Relaxed structures: InGaS3

In InGaS3, every S atom was replaced by O, Se or Te. Each began in the structure of InGaS3, and the atoms and the lattice relaxed within its symmetry.

InGaTe3 (R32), unstable to distortion according to a learned potential, relaxed in PBEsol (VASP):
{"group": "R32", "cell": {"a": 7.253, "c": 19.49}, "sites": [["Ga", "6c", 0, 0, 0.1044], ["In", "6c", 0, 0, 0.3958], ["Te", "9d", 0, 0.2841, 0], ["Te", "9e", 0, 0.6881, 0.5]]}
